Relaxed structures: ScTiNi4Al2

In ScTiNi4Al2, one Ti atom in 4 was replaced by Zr, Ta or W. All runs used one cell of 32 atoms, in which the atoms and the lattice relaxed.

ScTiNi4Al2 (P4/mmm), relaxed in BEEF-vdW (VASP):
{"group": "P4/mmm", "cell": {"a": 4.231, "c": 6.007}, "sites": [["Al", "1b", 0, 0, 0.5], ["Al", "1c", 0.5, 0.5, 0], ["Ni", "4i", 0, 0.5, 0.2653], ["Sc", "1a", 0, 0, 0], ["Ti", "1d", 0.5, 0.5, 0.5]]}

ScTiNi4Al2 (P4/mmm), relaxed in r2SCAN+SOC (our DFT code):
{"group": "P4/mmm", "cell": {"a": 4.185, "c": 5.953}, "sites": [["Al", "1b", 0, 0, 0.5], ["Al", "1c", 0.5, 0.5, 0], ["Ni", "4i", 0, 0.5, 0.2665], ["Sc", "1a", 0, 0, 0], ["Ti", "1d", 0.5, 0.5, 0.5]]}

ScTiNi4Al2 (P4/mmm), relaxed in HSE06 (our DFT code):
{"group": "P4/mmm", "cell": {"a": 4.173, "c": 5.999}, "sites": [["Al", "1b", 0, 0, 0.5], ["Al", "1c", 0.5, 0.5, 0], ["Ni", "4i", 0, 0.5, 0.2686], ["Sc", "1a", 0, 0, 0], ["Ti", "1d", 0.5, 0.5, 0.5]]}

Zr substituting for Ti in ScTiNi4Al2 (P4/mmm), 1 in 4, relaxed in r2SCAN (our DFT code):
{"group": "I4/mmm", "cell": {"a": 8.424, "c": 11.942}, "sites": [["Al", "4d", 0, 0.5, 0.25], ["Al", "4e", 0, 0, 0.2472], ["Al", "8h", 0.2479, 0.2479, 0], ["Ni", "16n", 0, 0.2495, 0.1172], ["Ni", "16n", 0, 0.2594, 0.3805], ["Sc", "8f", 0.25, 0.25, 0.25], ["Ti", "2a", 0, 0, 0], ["Ti", "4c", 0, 0.5, 0], ["Zr", "2b", 0, 0, 0.5]]}

Zr substituting for Ti in ScTiNi4Al2 (P4/mmm), 1 in 4, relaxed in PBEsol (our DFT code):
{"group": "I4/mmm", "cell": {"a": 8.392, "c": 11.888}, "sites": [["Al", "4d", 0, 0.5, 0.25], ["Al", "4e", 0, 0, 0.2474], ["Al", "8h", 0.248, 0.248, 0], ["Ni", "16n", 0, 0.2497, 0.1174], ["Ni", "16n", 0, 0.2591, 0.3802], ["Sc", "8f", 0.25, 0.25, 0.25], ["Ti", "2a", 0, 0, 0], ["Ti", "4c", 0, 0.5, 0], ["Zr", "2b", 0, 0, 0.5]]}

Zr substituting for Ti in ScTiNi4Al2 (P4/mmm), 1 in 4, relaxed in BEEF-vdW (VASP):
{"group": "I4/mmm", "cell": {"a": 8.514, "c": 12.055}, "sites": [["Al", "4d", 0, 0.5, 0.25], ["Al", "4e", 0, 0, 0.2474], ["Al", "8h", 0.2481, 0.2481, 0], ["Ni", "16n", 0, 0.2497, 0.1177], ["Ni", "16n", 0, 0.2589, 0.3797], ["Sc", "8f", 0.25, 0.25, 0.25], ["Ti", "2a", 0, 0, 0], ["Ti", "4c", 0, 0.5, 0], ["Zr", "2b", 0, 0, 0.5]]}

Zr substituting for Ti in ScTiNi4Al2 (P4/mmm), 1 in 4, relaxed in r2SCAN+SOC (our DFT code):
{"group": "I4/mmm", "cell": {"a": 8.424, "c": 11.942}, "sites": [["Al", "4d", 0, 0.5, 0.25], ["Al", "4e", 0, 0, 0.2472], ["Al", "8h", 0.2479, 0.2479, 0], ["Ni", "16n", 0, 0.2495, 0.1172], ["Ni", "16n", 0, 0.2594, 0.3805], ["Sc", "8f", 0.25, 0.25, 0.25], ["Ti", "2a", 0, 0, 0], ["Ti", "4c", 0, 0.5, 0], ["Zr", "2b", 0, 0, 0.5]]}

Zr substituting for Ti in ScTiNi4Al2 (P4/mmm), 1 in 4, relaxed in HSE06 (our DFT code):
{"group": "I4/mmm", "cell": {"a": 8.409, "c": 12.014}, "sites": [["Al", "4d", 0, 0.5, 0.25], ["Al", "4e", 0, 0, 0.2471], ["Al", "8h", 0.2478, 0.2478, 0], ["Ni", "16n", 0, 0.2489, 0.1161], ["Ni", "16n", 0, 0.26, 0.3818], ["Sc", "8f", 0.25, 0.25, 0.25], ["Ti", "2a", 0, 0, 0], ["Ti", "4c", 0, 0.5, 0], ["Zr", "2b", 0, 0, 0.5]]}

Ta substituting for Ti in ScTiNi4Al2 (P4/mmm), 1 in 4, relaxed in r2SCAN (our DFT code):
{"group": "I4/mmm", "cell": {"a": 8.391, "c": 11.924}, "sites": [["Al", "4d", 0, 0.5, 0.25], ["Al", "4e", 0, 0, 0.2495], ["Al", "8h", 0.2488, 0.2488, 0], ["Ni", "16n", 0, 0.2496, 0.1167], ["Ni", "16n", 0, 0.2522, 0.3835], ["Sc", "8f", 0.25, 0.25, 0.25], ["Ta", "2b", 0, 0, 0.5], ["Ti", "2a", 0, 0, 0], ["Ti", "4c", 0, 0.5, 0]]}

Ta substituting for Ti in ScTiNi4Al2 (P4/mmm), 1 in 4, relaxed in PBEsol (our DFT code):
{"group": "I4/mmm", "cell": {"a": 8.365, "c": 11.867}, "sites": [["Al", "4d", 0, 0.5, 0.25], ["Al", "4e", 0, 0, 0.2494], ["Al", "8h", 0.2487, 0.2487, 0], ["Ni", "16n", 0, 0.2497, 0.1171], ["Ni", "16n", 0, 0.2524, 0.3831], ["Sc", "8f", 0.25, 0.25, 0.25], ["Ta", "2b", 0, 0, 0.5], ["Ti", "2a", 0, 0, 0], ["Ti", "4c", 0, 0.5, 0]]}

Ta substituting for Ti in ScTiNi4Al2 (P4/mmm), 1 in 4, relaxed in BEEF-vdW (VASP):
{"group": "I4/mmm", "cell": {"a": 8.486, "c": 12.027}, "sites": [["Al", "4d", 0, 0.5, 0.25], ["Al", "4e", 0, 0, 0.2496], ["Al", "8h", 0.249, 0.249, 0], ["Ni", "16n", 0, 0.2497, 0.1174], ["Ni", "16n", 0, 0.2524, 0.3826], ["Sc", "8f", 0.25, 0.25, 0.25], ["Ta", "2b", 0, 0, 0.5], ["Ti", "2a", 0, 0, 0], ["Ti", "4c", 0, 0.5, 0]]}

Ta substituting for Ti in ScTiNi4Al2 (P4/mmm), 1 in 4, relaxed in r2SCAN+SOC (our DFT code):
{"group": "I4/mmm", "cell": {"a": 8.391, "c": 11.925}, "sites": [["Al", "4d", 0, 0.5, 0.25], ["Al", "4e", 0, 0, 0.2494], ["Al", "8h", 0.2488, 0.2488, 0], ["Ni", "16n", 0, 0.2496, 0.1167], ["Ni", "16n", 0, 0.2521, 0.3835], ["Sc", "8f", 0.25, 0.25, 0.25], ["Ta", "2b", 0, 0, 0.5], ["Ti", "2a", 0, 0, 0], ["Ti", "4c", 0, 0.5, 0]]}

Ta substituting for Ti in ScTiNi4Al2 (P4/mmm), 1 in 4, relaxed in HSE06 (our DFT code):
{"group": "I4/mmm", "cell": {"a": 8.37, "c": 12.016}, "sites": [["Al", "4d", 0, 0.5, 0.25], ["Al", "4e", 0, 0, 0.25], ["Al", "8h", 0.2488, 0.2488, 0], ["Ni", "16n", 0, 0.2493, 0.1157], ["Ni", "16n", 0, 0.2528, 0.3844], ["Sc", "8f", 0.25, 0.25, 0.25], ["Ta", "2b", 0, 0, 0.5], ["Ti", "2a", 0, 0, 0], ["Ti", "4c", 0, 0.5, 0]]}

W substituting for Ti in ScTiNi4Al2 (P4/mmm), 1 in 4, relaxed in r2SCAN (our DFT code):
{"group": "I4/mmm", "cell": {"a": 8.38, "c": 11.908}, "sites": [["Al", "4d", 0, 0.5, 0.25], ["Al", "4e", 0, 0, 0.2505], ["Al", "8h", 0.249, 0.249, 0], ["Ni", "16n", 0, 0.2487, 0.3851], ["Ni", "16n", 0, 0.2494, 0.1165], ["Sc", "8f", 0.25, 0.25, 0.25], ["Ti", "2a", 0, 0, 0], ["Ti", "4c", 0, 0.5, 0], ["W", "2b", 0, 0, 0.5]]}

W substituting for Ti in ScTiNi4Al2 (P4/mmm), 1 in 4, relaxed in PBEsol (our DFT code):
{"group": "I4/mmm", "cell": {"a": 8.354, "c": 11.847}, "sites": [["Al", "4d", 0, 0.5, 0.25], ["Al", "4e", 0, 0, 0.2506], ["Al", "8h", 0.249, 0.249, 0], ["Ni", "16n", 0, 0.2493, 0.3846], ["Ni", "16n", 0, 0.2494, 0.1169], ["Sc", "8f", 0.25, 0.25, 0.25], ["Ti", "2a", 0, 0, 0], ["Ti", "4c", 0, 0.5, 0], ["W", "2b", 0, 0, 0.5]]}

W substituting for Ti in ScTiNi4Al2 (P4/mmm), 1 in 4, relaxed in BEEF-vdW (VASP):
{"group": "I4/mmm", "cell": {"a": 8.475, "c": 12.002}, "sites": [["Al", "4d", 0, 0.5, 0.25], ["Al", "4e", 0, 0, 0.2511], ["Al", "8h", 0.2494, 0.2494, 0], ["Ni", "16n", 0, 0.2494, 0.1172], ["Ni", "16n", 0, 0.2496, 0.384], ["Sc", "8f", 0.25, 0.25, 0.25], ["Ti", "2a", 0, 0, 0], ["Ti", "4c", 0, 0.5, 0], ["W", "2b", 0, 0, 0.5]]}

W substituting for Ti in ScTiNi4Al2 (P4/mmm), 1 in 4, relaxed in r2SCAN+SOC (our DFT code):
{"group": "I4/mmm", "cell": {"a": 8.379, "c": 11.911}, "sites": [["Al", "4d", 0, 0.5, 0.25], ["Al", "4e", 0, 0, 0.2504], ["Al", "8h", 0.249, 0.249, 0], ["Ni", "16n", 0, 0.2487, 0.385], ["Ni", "16n", 0, 0.2495, 0.1165], ["Sc", "8f", 0.25, 0.25, 0.25], ["Ti", "2a", 0, 0, 0], ["Ti", "4c", 0, 0.5, 0], ["W", "2b", 0, 0, 0.5]]}

W substituting for Ti in ScTiNi4Al2 (P4/mmm), 1 in 4, relaxed in HSE06 (our DFT code):
{"group": "I4/mmm", "cell": {"a": 8.367, "c": 11.963}, "sites": [["Al", "4d", 0, 0.5, 0.25], ["Al", "4e", 0, 0, 0.2517], ["Al", "8h", 0.2495, 0.2495, 0], ["Ni", "16n", 0, 0.249, 0.1154], ["Ni", "16n", 0, 0.2494, 0.3856], ["Sc", "8f", 0.25, 0.25, 0.25], ["Ti", "2a", 0, 0, 0], ["Ti", "4c", 0, 0.5, 0], ["W", "2b", 0, 0, 0.5]]}
